Relaxed structures: Na2Fe2OSe2

In Na2Fe2OSe2, every Se atom was replaced by S or Te. Each began in the structure of Na2Fe2OSe2, and the atoms and the lattice relaxed within its symmetry.

Na2Fe2OSe2 (I4/mmm), spin-polarized, relaxed in r2SCAN (our DFT code):
{"group": "I4/mmm", "cell": {"a": 4.081, "c": 14.648}, "sites": [["Fe", "4c", 0, 0.5, 0], ["Na", "4e", 0, 0, 0.1716], ["O", "2a", 0, 0, 0], ["Se", "4e", 0, 0, 0.376]]}

Na2Fe2OSe2 (I4/mmm), spin-polarized, relaxed in HSE06 (our DFT code):
{"group": "I4/mmm", "cell": {"a": 4.133, "c": 14.654}, "sites": [["Fe", "4c", 0, 0.5, 0], ["Na", "4e", 0, 0, 0.1718], ["O", "2a", 0, 0, 0], ["Se", "4e", 0, 0, 0.3759]]}

Na2Fe2OSe2 (I4/mmm), spin-polarized, relaxed in WC (SIESTA):
{"group": "I4/mmm", "cell": {"a": 4.049, "c": 14.748}, "sites": [["Fe", "4c", 0, 0.5, 0], ["Na", "4e", 0, 0, 0.172], ["O", "2a", 0, 0, 0], ["Se", "4e", 0, 0, 0.3763]]}

Na2Fe2OS2 (I4/mmm), spin-polarized, relaxed in PBEsol (our DFT code):
{"group": "I4/mmm", "cell": {"a": 3.889, "c": 14.019}, "sites": [["Fe", "4c", 0, 0.5, 0], ["Na", "4e", 0, 0, 0.1755], ["O", "2a", 0, 0, 0], ["S", "4e", 0, 0, 0.3815]]}

Na2Fe2OS2 (I4/mmm), spin-polarized, relaxed in HSE06 (our DFT code):
{"group": "I4/mmm", "cell": {"a": 4.06, "c": 14.012}, "sites": [["Fe", "4c", 0, 0.5, 0], ["Na", "4e", 0, 0, 0.1755], ["O", "2a", 0, 0, 0], ["S", "4e", 0, 0, 0.378]]}

Na2Fe2OS2 (I4/mmm), spin-polarized, relaxed in WC (SIESTA):
{"group": "I4/mmm", "cell": {"a": 3.976, "c": 14.06}, "sites": [["Fe", "4c", 0, 0.5, 0], ["Na", "4e", 0, 0, 0.1752], ["O", "2a", 0, 0, 0], ["S", "4e", 0, 0, 0.3796]]}

Na2Fe2OTe2 (I4/mmm), spin-polarized, relaxed in PBEsol (our DFT code):
{"group": "I4/mmm", "cell": {"a": 4.166, "c": 15.596}, "sites": [["Fe", "4c", 0, 0.5, 0], ["Na", "4e", 0, 0, 0.1689], ["O", "2a", 0, 0, 0], ["Te", "4e", 0, 0, 0.377]]}

Na2Fe2OTe2 (I4/mmm), spin-polarized, relaxed in HSE06 (our DFT code):
{"group": "I4/mmm", "cell": {"a": 4.284, "c": 15.63}, "sites": [["Fe", "4c", 0, 0.5, 0], ["Na", "4e", 0, 0, 0.1661], ["O", "2a", 0, 0, 0], ["Te", "4e", 0, 0, 0.3738]]}

Na2Fe2OTe2 (I4/mmm), held on the lattice of Na2Fe2OSe2, spin-polarized, relaxed in r2SCAN (our DFT code):
{"group": "I4/mmm", "cell": {"a": 4.08, "c": 14.652}, "sites": [["Fe", "4c", 0, 0.5, 0], ["Na", "4e", 0, 0, 0.1675], ["O", "2a", 0, 0, 0], ["Te", "4e", 0, 0, 0.3684]]}

Na2Fe2OTe2 (I4/mmm), held on the lattice of Na2Fe2OSe2, spin-polarized, relaxed in PBEsol (our DFT code):
{"group": "I4/mmm", "cell": {"a": 4.004, "c": 14.687}, "sites": [["Fe", "4c", 0, 0.5, 0], ["Na", "4e", 0, 0, 0.1707], ["O", "2a", 0, 0, 0], ["Te", "4e", 0, 0, 0.375]]}

Na2Fe2OTe2 (I4/mmm), held on the lattice of Na2Fe2OSe2, spin-polarized, relaxed in HSE06 (our DFT code):
{"group": "I4/mmm", "cell": {"a": 4.132, "c": 14.655}, "sites": [["Fe", "4c", 0, 0.5, 0], ["Na", "4e", 0, 0, 0.1672], ["O", "2a", 0, 0, 0], ["Te", "4e", 0, 0, 0.368]]}
